Relaxed structures: W4MoN5

In W4MoN5, one W atom in 16 (site 1 of 2) was replaced by Ta or Bi. All runs used one cell of 40 atoms, in which the atoms and the lattice relaxed.

W4MoN5 (P-6m2), relaxed in r2SCAN (VASP):
{"group": "P-6m2", "cell": {"a": 2.858, "c": 14.466}, "sites": [["Mo", "1b", 0, 0, 0.5], ["N", "1e", "2/3", "1/3", 0], ["N", "2i", "2/3", "1/3", 0.2008], ["N", "2i", "2/3", "1/3", 0.3959], ["W", "2g", 0, 0, 0.1], ["W", "2g", 0, 0, 0.3006]]}

Ta substituting for W (site 1 of 2) in W4MoN5 (P-6m2), 1 in 16, relaxed in r2SCAN (VASP):
{"group": "P3m1", "cell": {"a": 5.73, "c": 14.465}, "sites": [["Mo", "1a", 0, 0, 0.4994], ["Mo", "3d", 0.0212, 0.5106, 0.5002], ["N", "1b", "1/3", "2/3", 0.0034], ["N", "1b", "1/3", "2/3", 0.2007], ["N", "1b", "1/3", "2/3", 0.3914], ["N", "1b", "1/3", "2/3", 0.607], ["N", "1b", "1/3", "2/3", 0.7979], ["N", "3d", 0.3334, 0.1667, 0.1999], ["N", "3d", 0.3344, 0.1672, 0.6048], ["N", "3d", 0.3346, 0.1673, 0.7998], ["N", "3d", 0.3351, 0.1675, 0.0001], ["N", "3d", 0.3353, 0.1677, 0.3951], ["Ta", "1a", 0, 0, 0.0992], ["W", "1a", 0, 0, 0.3008], ["W", "1a", 0, 0, 0.6996], ["W", "1a", 0, 0, 0.8999], ["W", "3d", 0.0011, 0.5005, 0.1004], ["W", "3d", 0.0099, 0.505, 0.9], ["W", "3d", 0.5, 0.0001, 0.2997], ["W", "3d", 0.5003, 0.0006, 0.7]]}

Ta substituting for W (site 1 of 2) in W4MoN5 (P-6m2), 1 in 16, relaxed in PBEsol (VASP):
{"group": "P3m1", "cell": {"a": 5.704, "c": 14.34}, "sites": [["Mo", "1a", 0, 0, 0.5], ["Mo", "3d", 0.0032, 0.5016, 0.5001], ["N", "1b", "1/3", "2/3", 0.0005], ["N", "1b", "1/3", "2/3", 0.2007], ["N", "1b", "1/3", "2/3", 0.3956], ["N", "1b", "1/3", "2/3", 0.6033], ["N", "1b", "1/3", "2/3", 0.7997], ["N", "3d", 0.3334, 0.1667, 0.603], ["N", "3d", 0.334, 0.167, 0.2008], ["N", "3d", 0.3341, 0.1671, 0.9999], ["N", "3d", 0.3343, 0.1671, 0.7992], ["N", "3d", 0.3345, 0.1673, 0.3969], ["Ta", "1a", 0, 0, 0.1002], ["W", "1a", 0, 0, 0.3014], ["W", "1a", 0, 0, 0.6992], ["W", "1a", 0, 0, 0.8995], ["W", "3d", 0.0004, 0.5002, 0.699], ["W", "3d", 0.0009, 0.5004, 0.301], ["W", "3d", 0.0023, 0.5012, 0.8999], ["W", "3d", 0.5001, 0.0001, 0.1002]]}

Bi substituting for W (site 1 of 2) in W4MoN5 (P-6m2), 1 in 16, relaxed in r2SCAN (VASP):
{"group": "P3m1", "cell": {"a": 5.698, "c": 16.575}, "sites": [["Bi", "1a", 0, 0, 0.0672], ["Mo", "1a", 0, 0, 0.4962], ["Mo", "3d", 0.0247, 0.5124, 0.5095], ["N", "1b", "1/3", "2/3", 0.09], ["N", "1b", "1/3", "2/3", 0.2466], ["N", "1b", "1/3", "2/3", 0.4099], ["N", "1b", "1/3", "2/3", 0.6023], ["N", "1b", "1/3", "2/3", 0.7702], ["N", "3d", 0.331, 0.1655, 0.9269], ["N", "3d", 0.3322, 0.1661, 0.41], ["N", "3d", 0.3333, 0.1666, 0.7667], ["N", "3d", 0.3376, 0.1688, 0.5993], ["N", "3d", 0.3401, 0.1701, 0.2466], ["W", "1a", 0, 0, 0.3226], ["W", "1a", 0, 0, 0.6772], ["W", "1a", 0, 0, 0.853], ["W", "3d", 0.0006, 0.5003, 0.1589], ["W", "3d", 0.5011, 0.0021, 0.6832], ["W", "3d", 0.5015, 0.0031, 0.3302], ["W", "3d", 0.5021, 0.0041, 0.8569]]}

Bi substituting for W (site 1 of 2) in W4MoN5 (P-6m2), 1 in 16, relaxed in PBEsol (VASP):
{"group": "P3m1", "cell": {"a": 5.672, "c": 16.34}, "sites": [["Bi", "1a", 0, 0, 0.0638], ["Mo", "1a", 0, 0, 0.4966], ["Mo", "3d", 0.0194, 0.5097, 0.5088], ["N", "1b", "1/3", "2/3", 0.0871], ["N", "1b", "1/3", "2/3", 0.2446], ["N", "1b", "1/3", "2/3", 0.4101], ["N", "1b", "1/3", "2/3", 0.6007], ["N", "1b", "1/3", "2/3", 0.7727], ["N", "3d", 0.329, 0.1645, 0.9301], ["N", "3d", 0.3327, 0.1663, 0.4113], ["N", "3d", 0.3341, 0.167, 0.768], ["N", "3d", 0.338, 0.169, 0.5983], ["N", "3d", 0.3388, 0.1694, 0.2445], ["W", "1a", 0, 0, 0.3219], ["W", "1a", 0, 0, 0.6773], ["W", "1a", 0, 0, 0.8539], ["W", "3d", 0.0003, 0.5001, 0.1574], ["W", "3d", 0.5006, 0.0012, 0.6837], ["W", "3d", 0.5014, 0.0029, 0.3297], ["W", "3d", 0.5022, 0.0044, 0.8586]]}
